Relaxed structures: Zr4SnC2Sb

Hydrostatic pressure was applied to Zr4SnC2Sb. The atoms and the lattice relaxed at each pressure.

Zr4SnC2Sb (P-6m2), relaxed in MS-B86bl (VASP):
{"group": "P-6m2", "cell": {"a": 3.396, "c": 14.38}, "sites": [["C", "2i", "2/3", "1/3", 0.2536], ["Sb", "1d", "1/3", "2/3", 0.5], ["Sn", "1a", 0, 0, 0], ["Zr", "2g", 0, 0, 0.3404], ["Zr", "2h", "1/3", "2/3", 0.1678]]}

Zr4SnC2Sb (P-6m2), at 3 GPa, relaxed in r2SCAN (VASP):
{"group": "P-6m2", "cell": {"a": 3.391, "c": 14.222}, "sites": [["C", "2i", "2/3", "1/3", 0.2537], ["Sb", "1d", "1/3", "2/3", 0.5], ["Sn", "1a", 0, 0, 0], ["Zr", "2g", 0, 0, 0.3407], ["Zr", "2h", "1/3", "2/3", 0.1672]]}

Zr4SnC2Sb (P-6m2), at 3 GPa, relaxed in PBEsol (VASP):
{"group": "P-6m2", "cell": {"a": 3.345, "c": 14.211}, "sites": [["C", "2i", "2/3", "1/3", 0.2532], ["Sb", "1d", "1/3", "2/3", 0.5], ["Sn", "1a", 0, 0, 0], ["Zr", "2g", 0, 0, 0.3406], ["Zr", "2h", "1/3", "2/3", 0.1668]]}

Zr4SnC2Sb (P-6m2), at 3 GPa, relaxed in MS-B86bl (VASP):
{"group": "P-6m2", "cell": {"a": 3.369, "c": 14.302}, "sites": [["C", "2i", "2/3", "1/3", 0.2533], ["Sb", "1d", "1/3", "2/3", 0.5], ["Sn", "1a", 0, 0, 0], ["Zr", "2g", 0, 0, 0.3408], ["Zr", "2h", "1/3", "2/3", 0.1669]]}

Zr4SnC2Sb (P-6m2), at 6 GPa, relaxed in r2SCAN (VASP):
{"group": "P-6m2", "cell": {"a": 3.367, "c": 14.156}, "sites": [["C", "2i", "2/3", "1/3", 0.2534], ["Sb", "1d", "1/3", "2/3", 0.5], ["Sn", "1a", 0, 0, 0], ["Zr", "2g", 0, 0, 0.3409], ["Zr", "2h", "1/3", "2/3", 0.1665]]}

Zr4SnC2Sb (P-6m2), at 6 GPa, relaxed in PBEsol (VASP):
{"group": "P-6m2", "cell": {"a": 3.321, "c": 14.15}, "sites": [["C", "2i", "2/3", "1/3", 0.2529], ["Sb", "1d", "1/3", "2/3", 0.5], ["Sn", "1a", 0, 0, 0], ["Zr", "2g", 0, 0, 0.3409], ["Zr", "2h", "1/3", "2/3", 0.1661]]}

Zr4SnC2Sb (P-6m2), at 6 GPa, relaxed in MS-B86bl (VASP):
{"group": "P-6m2", "cell": {"a": 3.344, "c": 14.235}, "sites": [["C", "2i", "2/3", "1/3", 0.2531], ["Sb", "1d", "1/3", "2/3", 0.5], ["Sn", "1a", 0, 0, 0], ["Zr", "2g", 0, 0, 0.341], ["Zr", "2h", "1/3", "2/3", 0.1662]]}

Zr4SnC2Sb (P-6m2), at 9 GPa, relaxed in r2SCAN (VASP):
{"group": "P-6m2", "cell": {"a": 3.343, "c": 14.099}, "sites": [["C", "2i", "2/3", "1/3", 0.2532], ["Sb", "1d", "1/3", "2/3", 0.5], ["Sn", "1a", 0, 0, 0], ["Zr", "2g", 0, 0, 0.3412], ["Zr", "2h", "1/3", "2/3", 0.1659]]}

Zr4SnC2Sb (P-6m2), at 9 GPa, relaxed in PBEsol (VASP):
{"group": "P-6m2", "cell": {"a": 3.299, "c": 14.094}, "sites": [["C", "2i", "2/3", "1/3", 0.2527], ["Sb", "1d", "1/3", "2/3", 0.5], ["Sn", "1a", 0, 0, 0], ["Zr", "2g", 0, 0, 0.3411], ["Zr", "2h", "1/3", "2/3", 0.1655]]}

Zr4SnC2Sb (P-6m2), at 9 GPa, relaxed in MS-B86bl (VASP):
{"group": "P-6m2", "cell": {"a": 3.321, "c": 14.174}, "sites": [["C", "2i", "2/3", "1/3", 0.2529], ["Sb", "1d", "1/3", "2/3", 0.5], ["Sn", "1a", 0, 0, 0], ["Zr", "2g", 0, 0, 0.3413], ["Zr", "2h", "1/3", "2/3", 0.1656]]}
